Relaxed structures: W2B

In W2B, one B atom in 8 was replaced by Al or Ga. All runs used one cell of 24 atoms, in which the atoms and the lattice relaxed.

W2B (I4/mcm), relaxed in HISS (our DFT code):
{"group": "I4/mcm", "cell": {"a": 5.534, "c": 4.732}, "sites": [["B", "4a", 0, 0, 0.25], ["W", "8h", 0.1698, 0.3302, 0.5]]}

Al substituting for B in W2B (I4/mcm), 1 in 8, relaxed in r2SCAN (our DFT code):
{"group": "I422", "cell": {"a": 7.964, "c": 9.553}, "sites": [["Al", "2b", 0, 0, 0.5], ["B", "2a", 0, 0, 0], ["B", "4c", 0, 0.5, 0], ["B", "4d", 0, 0.5, 0.25], ["B", "4e", 0, 0, 0.256], ["W", "16k", 0.0809, 0.2485, 0.875], ["W", "16k", 0.0822, 0.2601, 0.3718]]}

Al substituting for B in W2B (I4/mcm), 1 in 8, relaxed in PBEsol (our DFT code):
{"group": "I422", "cell": {"a": 7.934, "c": 9.527}, "sites": [["Al", "2b", 0, 0, 0.5], ["B", "2a", 0, 0, 0], ["B", "4c", 0, 0.5, 0], ["B", "4d", 0, 0.5, 0.25], ["B", "4e", 0, 0, 0.2556], ["W", "16k", 0.081, 0.2484, 0.8751], ["W", "16k", 0.0823, 0.2604, 0.3718]]}

Al substituting for B in W2B (I4/mcm), 1 in 8, relaxed in r2SCAN+SOC (our DFT code):
{"group": "I422", "cell": {"a": 7.971, "c": 9.531}, "sites": [["Al", "2b", 0, 0, 0.5], ["B", "2a", 0, 0, 0], ["B", "4c", 0, 0.5, 0], ["B", "4d", 0, 0.5, 0.25], ["B", "4e", 0, 0, 0.2558], ["W", "16k", 0.0809, 0.2486, 0.8751], ["W", "16k", 0.0822, 0.26, 0.3718]]}

Al substituting for B in W2B (I4/mcm), 1 in 8, relaxed in HISS (our DFT code):
{"group": "I422", "cell": {"a": 7.92, "c": 9.507}, "sites": [["Al", "2b", 0, 0, 0.5], ["B", "2a", 0, 0, 0], ["B", "4c", 0, 0.5, 0], ["B", "4d", 0, 0.5, 0.25], ["B", "4e", 0, 0, 0.2555], ["W", "16k", 0.0809, 0.2485, 0.8749], ["W", "16k", 0.0822, 0.2595, 0.372]]}

Al substituting for B in W2B (I4/mcm), 1 in 8, relaxed in HSE06 (our DFT code):
{"group": "I422", "cell": {"a": 7.942, "c": 9.543}, "sites": [["Al", "2b", 0, 0, 0.5], ["B", "2a", 0, 0, 0], ["B", "4c", 0, 0.5, 0], ["B", "4d", 0, 0.5, 0.25], ["B", "4e", 0, 0, 0.2559], ["W", "16k", 0.0809, 0.2483, 0.8749], ["W", "16k", 0.0821, 0.2598, 0.3719]]}

Ga substituting for B in W2B (I4/mcm), 1 in 8, relaxed in r2SCAN (our DFT code):
{"group": "I422", "cell": {"a": 7.968, "c": 9.549}, "sites": [["B", "2a", 0, 0, 0], ["B", "4c", 0, 0.5, 0], ["B", "4d", 0, 0.5, 0.25], ["B", "4e", 0, 0, 0.2491], ["Ga", "2b", 0, 0, 0.5], ["W", "16k", 0.0809, 0.2492, 0.8751], ["W", "16k", 0.0823, 0.2607, 0.3713]]}

Ga substituting for B in W2B (I4/mcm), 1 in 8, relaxed in PBEsol (our DFT code):
{"group": "I422", "cell": {"a": 7.938, "c": 9.523}, "sites": [["B", "2a", 0, 0, 0], ["B", "4c", 0, 0.5, 0], ["B", "4d", 0, 0.5, 0.25], ["B", "4e", 0, 0, 0.2491], ["Ga", "2b", 0, 0, 0.5], ["W", "16k", 0.081, 0.2491, 0.8752], ["W", "16k", 0.0824, 0.261, 0.3713]]}

Ga substituting for B in W2B (I4/mcm), 1 in 8, relaxed in LDA (VASP):
{"group": "I422", "cell": {"a": 7.897, "c": 9.473}, "sites": [["B", "2a", 0, 0, 0], ["B", "4c", 0, 0.5, 0], ["B", "4d", 0, 0.5, 0.25], ["B", "4e", 0, 0, 0.249], ["Ga", "2b", 0, 0, 0.5], ["W", "16k", 0.0811, 0.2491, 0.8753], ["W", "16k", 0.0825, 0.2609, 0.3711]]}

Ga substituting for B in W2B (I4/mcm), 1 in 8, relaxed in r2SCAN+SOC (our DFT code):
{"group": "I422", "cell": {"a": 7.976, "c": 9.528}, "sites": [["B", "2a", 0, 0, 0], ["B", "4c", 0, 0.5, 0], ["B", "4d", 0, 0.5, 0.25], ["B", "4e", 0, 0, 0.2489], ["Ga", "2b", 0, 0, 0.5], ["W", "16k", 0.0809, 0.2492, 0.8752], ["W", "16k", 0.0823, 0.2607, 0.3712]]}

Ga substituting for B in W2B (I4/mcm), 1 in 8, relaxed in HISS (our DFT code):
{"group": "I422", "cell": {"a": 7.925, "c": 9.506}, "sites": [["B", "2a", 0, 0, 0], ["B", "4c", 0, 0.5, 0], ["B", "4d", 0, 0.5, 0.25], ["B", "4e", 0, 0, 0.249], ["Ga", "2b", 0, 0, 0.5], ["W", "16k", 0.0808, 0.2494, 0.875], ["W", "16k", 0.0823, 0.2603, 0.3715]]}

Ga substituting for B in W2B (I4/mcm), 1 in 8, relaxed in HSE06 (our DFT code):
{"group": "I422", "cell": {"a": 7.948, "c": 9.541}, "sites": [["B", "2a", 0, 0, 0], ["B", "4c", 0, 0.5, 0], ["B", "4d", 0, 0.5, 0.25], ["B", "4e", 0, 0, 0.2493], ["Ga", "2b", 0, 0, 0.5], ["W", "16k", 0.0808, 0.2491, 0.875], ["W", "16k", 0.0822, 0.2607, 0.3713]]}
